Relaxed structures: Na2In2GeSe6

In Na2In2GeSe6, one Ge atom in 4 was replaced by Al or Sb. All runs used one cell of 44 atoms, in which the atoms and the lattice relaxed.

Na2In2GeSe6 (Cc), relaxed in PBEsol:
{"group": "Cc", "cell": {"a": 12.597, "b": 8.234, "c": 12.794, "beta": 108.8}, "sites": [["Ge", "4a", 0.211, 0.2747, 0.2503], ["In", "4a", 0.1513, 0.4383, 0.496], ["In", "4a", 0.4654, 0.079, 0.1912], ["Na", "4a", 0.0035, 0.0741, 0.0048], ["Na", "4a", 0.2858, 0.2032, 0.8297], ["Se", "4a", 0.0134, 0.269, 0.2036], ["Se", "4a", 0.0884, 0.302, 0.878], ["Se", "4a", 0.2502, 0.0412, 0.1596], ["Se", "4a", 0.2902, 0.2454, 0.4428], ["Se", "4a", 0.2949, 0.498, 0.1922], ["Se", "4a", 0.4851, 0.2237, 0.0204]]}

Al substituting for Ge in Na2In2GeSe6 (Cc), 1 in 4, spin-polarized, relaxed in PBEsol:
44
Lattice="0.0033 8.3065 0.0432 12.6213 0.0052 -0.3038 -1.9558 -4.2177 -11.8252" pbc="T T T"
In 8.734 0.523 -12.018
Na 10.708 -3.627 -11.782
Se 6.773 2.131 -11.391
Se 0.643 -1.937 -11.241
Se 8.968 -1.649 -10.64
Se 2.705 2.436 -10.538
Na 6.328 -2.546 -9.985
Na 0.076 1.588 -9.736
Ge 6.888 1.825 -9.053
Al 0.493 -2.34 -8.864
Se 2.872 -2.279 -8.537
Se 5.538 -0.021 -8.487
Se 9.172 1.843 -8.478
In 9.746 -0.708 -8.362
In 3.444 3.487 -8.297
Se -0.787 4.066 -8.292
Se 6.03 3.727 -7.915
Se -0.325 -0.41 -7.751
Se 8.712 -1.924 -6.344
Se 2.458 2.279 -6.245
In 6.513 -0.587 -6.113
Na 8.604 3.469 -6.081
Na 2.099 -0.608 -6.04
In 0.228 3.558 -5.953
Se 4.53 6.118 -5.462
Se 11.037 1.866 -5.412
Se 6.838 1.584 -4.736
Se 0.525 5.702 -4.522
Na 10.569 6.754 -4.116
Na 4.232 2.512 -3.996
Ge 11.057 2.277 -3.095
Ge 4.682 6.436 -3.119
Se 9.745 4.165 -2.588
Se 6.987 6.381 -2.587
Se 3.363 -0.018 -2.531
In 7.587 0.617 -2.465
In 1.277 4.811 -2.226
Se 0.718 2.246 -2.093
Se 10.16 0.367 -2
Se 3.866 4.534 -1.952
Se 6.55 1.841 -0.459
Se 0.279 6.047 -0.203
In 4.359 0.499 -0.146
Na 6.332 4.745 -0.134

Sb substituting for Ge in Na2In2GeSe6 (Cc), 1 in 4, relaxed in PBEsol:
44
Lattice="-0.0306 8.167 -0.0025 12.784 -0.0463 -0.0372 -2.2247 -4.0718 -12.1198" pbc="T T T"
In 8.565 0.509 -12.116
Na 4.062 0.65 -12.128
Se 0.275 -1.869 -11.587
Se 6.566 2.055 -11.45
Se 8.936 -1.616 -10.663
Se 2.461 2.566 -10.644
Na -0.184 1.524 -10.227
Na 6.247 -2.53 -10.143
Ge 6.78 1.792 -9.113
Sb 0.413 -2.292 -9.047
Se 9.089 1.924 -8.588
Se 2.962 -2.107 -8.499
In 9.654 -0.608 -8.386
Se 5.523 -0.09 -8.425
In 3.332 3.474 -8.374
Se -1.033 3.778 -8.339
Se 5.909 3.706 -7.998
Se -0.563 -0.161 -7.913
Se 8.747 -1.846 -6.322
Se 2.381 2.233 -6.319
Na 2.12 -0.642 -6.058
Na 8.522 3.422 -6.136
In 6.513 -0.569 -6.037
In 0.106 3.414 -5.994
Se 4.518 6.016 -5.362
Se 10.903 1.835 -5.346
Se 0.392 5.628 -4.656
Se 6.85 1.581 -4.624
Na 4.193 2.53 -4.068
Na 10.537 6.563 -4.065
Ge 11.074 2.179 -3.019
Ge 4.691 6.319 -3.031
Se 0.602 2.17 -2.457
Se 3.463 0.043 -2.386
Se 9.808 4.062 -2.381
In 1.173 4.718 -2.358
Se 6.982 6.241 -2.44
In 7.618 0.615 -2.35
Se 10.184 0.285 -1.884
Se 3.754 4.428 -1.917
Se 6.692 1.863 -0.294
Se 0.212 5.944 -0.305
In 4.48 0.572 -0.03
Na 0.011 0.654 -0.026
